Relaxed structures: Hf4S7Se

One point defect at a time was put into a sheet of Hf4S7Se: S vacancy (site 2 of 7); S vacancy (site 4 of 7); Hf vacancy (site 2 of 4). The perfect cell has 36 atoms. Its lattice was held, and the atoms relaxed.

A sheet of Hf4S7Se, relaxed in PBEsol:
36
Lattice="10.8368 0 0 0 12.5012 0 0 0 16.0876" pbc="T T F"
S 0 2.08 6.508
S 3.612 2.08 6.508
S 7.225 2.08 6.508
S 1.806 5.214 6.506
S 5.418 5.214 6.506
S 9.031 5.214 6.506
S 0 8.346 6.547
S 3.612 8.346 6.547
S 7.225 8.346 6.547
S 1.806 11.446 6.557
S 5.418 11.446 6.557
S 9.031 11.446 6.557
Hf 1.806 3.131 7.94
Hf 5.418 3.131 7.94
Hf 9.031 3.131 7.94
Hf 0 0.022 7.969
Hf 3.612 0.022 7.969
Hf 7.225 0.022 7.969
Hf 0 6.241 7.959
Hf 3.612 6.241 7.959
Hf 7.225 6.241 7.959
Hf 1.806 9.358 7.979
Hf 5.418 9.358 7.979
Hf 9.031 9.358 7.979
S 1.806 1.069 9.4
S 5.418 1.069 9.4
S 9.031 1.069 9.4
S 0 4.159 9.388
S 3.612 4.159 9.388
S 7.225 4.159 9.388
S 1.806 7.26 9.404
S 5.418 7.26 9.404
S 9.031 7.26 9.404
Se 0 10.429 9.612
Se 3.612 10.429 9.612
Se 7.225 10.429 9.612

A neutral S vacancy (site 2 of 7) in a sheet of Hf4S7Se, 36-atom cell, spin-polarized, relaxed in PBEsol:
35
Lattice="10.8368 0 0 0 12.5012 0 0 0 16.0876" pbc="T T F"
S 3.739 1.97 6.421
S 7.098 1.97 6.421
S 0 8.523 6.438
S 0 2.129 6.522
S 5.418 5.193 6.511
S 1.734 5.179 6.558
S 9.103 5.179 6.558
S 3.618 8.358 6.565
S 7.218 8.358 6.565
S 5.418 11.428 6.61
S 1.82 11.459 6.594
S 9.017 11.459 6.594
Hf 2.035 2.976 7.71
Hf 8.802 2.976 7.71
Hf 0 6.562 7.736
Hf 3.602 6.249 7.948
Hf 7.234 6.249 7.948
Hf 0 0.028 8.003
Hf 5.418 3.14 8.013
Hf 5.418 9.313 8.027
Hf 1.844 9.437 8.043
Hf 8.993 9.437 8.043
Hf 3.658 12.448 8.073
Hf 7.179 12.448 8.073
S 1.806 1.175 9.381
S 9.03 1.175 9.381
S 3.542 4.118 9.354
S 7.295 4.118 9.354
S 1.739 7.238 9.37
S 5.418 7.217 9.433
S 9.097 7.238 9.37
S 5.418 1.074 9.483
Se 3.616 10.407 9.722
Se 7.221 10.407 9.722
Se 0 10.48 9.662

A neutral S vacancy (site 4 of 7) in a sheet of Hf4S7Se, 36-atom cell, relaxed in PBEsol:
35
Lattice="10.8368 0 0 0 12.5012 0 0 0 16.0876" pbc="T T F"
S 7.225 8.345 6.449
S 5.434 11.465 6.45
S 9.015 11.465 6.45
S 0.07 2.103 6.542
S 3.542 2.103 6.542
S 7.225 2.128 6.478
S 5.347 5.259 6.537
S 9.102 5.259 6.537
S 1.806 11.4 6.508
S 3.614 8.245 6.559
S 10.835 8.245 6.559
Hf 7.225 0.067 7.93
Hf 5.41 3.126 7.947
Hf 9.039 3.126 7.947
Hf 7.225 6.25 7.881
Hf 5.464 9.425 7.887
Hf 8.985 9.425 7.887
Hf 3.655 12.436 7.91
Hf 10.794 12.436 7.91
Hf 1.806 9.351 7.955
Hf 1.806 2.827 8.165
Hf 3.84 6.396 8.183
Hf 10.609 6.396 8.183
S 0.062 4.193 9.344
S 3.55 4.193 9.344
S 5.417 1.052 9.378
S 9.032 1.052 9.378
S 7.225 4.181 9.371
S 1.806 7.209 9.385
S 1.806 0.895 9.495
S 5.546 7.362 9.498
S 8.903 7.362 9.498
Se 3.63 10.419 9.581
Se 7.225 10.439 9.564
Se 10.819 10.419 9.581

A neutral Hf vacancy (site 2 of 4) in a sheet of Hf4S7Se, 36-atom cell, spin-polarized, relaxed in PBEsol (doubtful: the cell, or its vacuum, may be too small for this result):
35
Lattice="10.8368 0 0 0 12.5012 0 0 0 16.0876" pbc="T T F"
S 5.425 5.171 6.419
S 9.025 5.171 6.419
S 7.225 8.325 6.408
S 7.225 2.117 6.459
S 1.806 5.118 6.45
S 0.064 8.342 6.544
S 3.548 8.342 6.544
S 5.4 11.501 6.541
S 9.049 11.501 6.541
S 0.028 1.989 6.58
S 3.584 1.989 6.58
S 1.806 11.143 7.163
Hf 5.366 9.287 7.747
Hf 9.083 9.287 7.747
Hf 0.019 6.275 7.843
Hf 3.593 6.275 7.843
Hf 7.225 0.101 7.893
Hf 5.386 3.143 7.903
Hf 9.063 3.143 7.903
Hf 7.225 6.21 7.853
Hf 1.806 3.13 8.005
Hf 0.019 12.475 8.104
Hf 3.593 12.475 8.104
S 7.225 4.181 9.341
S 1.806 7.24 9.27
S 5.439 7.26 9.287
S 9.01 7.26 9.287
S 5.492 1.144 9.424
S 8.957 1.144 9.424
S 3.632 4.197 9.374
S 10.817 4.197 9.374
S 1.806 1.089 9.526
Se 7.225 10.557 9.725
Se 4.503 10.568 9.851
Se 9.946 10.568 9.851
